Relaxed structures: Ti4CoNiCu2

Biaxial strain was applied to Ti4CoNiCu2 in the (110) plane. Positive strain is tensile. The atoms and the rest of the lattice relaxed, so that the only stress is the imposed one.

Ti4CoNiCu2 (P4mm), spin-polarized, relaxed in PBE (VASP):
{"group": "P4mm", "cell": {"a": 3.082, "c": 11.789}, "sites": [["Co", "1b", 0.5, 0.5, 0.9366], ["Cu", "1a", 0, 0, 0.5567], ["Cu", "1b", 0.5, 0.5, 0.4444], ["Ni", "1a", 0, 0, 0.061], ["Ti", "1a", 0, 0, 0.3185], ["Ti", "1a", 0, 0, 0.8311], ["Ti", "1b", 0.5, 0.5, 0.1696], ["Ti", "1b", 0.5, 0.5, 0.6822]]}

Ti4CoNiCu2 (P4mm), +1.2% biaxial strain in the (110) plane, spin-polarized, relaxed in PBE (VASP):
{"group": "Cmm2", "cell": {"a": 4.317, "b": 4.412, "c": 11.93}, "sites": [["Co", "2a", 0, 0, 0.0632], ["Cu", "2a", 0, 0, 0.5555], ["Cu", "2b", 0, 0.5, 0.4433], ["Ni", "2b", 0, 0.5, 0.9393], ["Ti", "2a", 0, 0, 0.3176], ["Ti", "2a", 0, 0, 0.8306], ["Ti", "2b", 0, 0.5, 0.1687], ["Ti", "2b", 0, 0.5, 0.6818]]}

Ti4CoNiCu2 (P4mm), +2.4% biaxial strain in the (110) plane, spin-polarized, relaxed in PBE (VASP):
{"group": "Cmm2", "cell": {"a": 4.276, "b": 4.464, "c": 12.071}, "sites": [["Co", "2a", 0, 0, 0.0629], ["Cu", "2a", 0, 0, 0.5555], ["Cu", "2b", 0, 0.5, 0.4434], ["Ni", "2b", 0, 0.5, 0.9397], ["Ti", "2a", 0, 0, 0.3172], ["Ti", "2a", 0, 0, 0.8309], ["Ti", "2b", 0, 0.5, 0.1683], ["Ti", "2b", 0, 0.5, 0.6822]]}

Ti4CoNiCu2 (P4mm), +3.6% biaxial strain in the (110) plane, spin-polarized, relaxed in PBE (VASP):
{"group": "Cmm2", "cell": {"a": 4.236, "b": 4.516, "c": 12.213}, "sites": [["Co", "2a", 0, 0, 0.0628], ["Cu", "2a", 0, 0, 0.5554], ["Cu", "2b", 0, 0.5, 0.4433], ["Ni", "2b", 0, 0.5, 0.94], ["Ti", "2a", 0, 0, 0.3167], ["Ti", "2a", 0, 0, 0.8312], ["Ti", "2b", 0, 0.5, 0.1678], ["Ti", "2b", 0, 0.5, 0.6827]]}

Ti4CoNiCu2 (P4mm), +3.6% biaxial strain in the (110) plane, other dimensions held, spin-polarized, relaxed in PBE (VASP):
{"group": "Cmm2", "cell": {"a": 4.359, "b": 4.516, "c": 12.213}, "sites": [["Co", "2a", 0, 0, 0.0632], ["Cu", "2a", 0, 0, 0.5557], ["Cu", "2b", 0, 0.5, 0.4432], ["Ni", "2b", 0, 0.5, 0.9392], ["Ti", "2a", 0, 0, 0.3171], ["Ti", "2a", 0, 0, 0.8316], ["Ti", "2b", 0, 0.5, 0.1674], ["Ti", "2b", 0, 0.5, 0.6825]]}
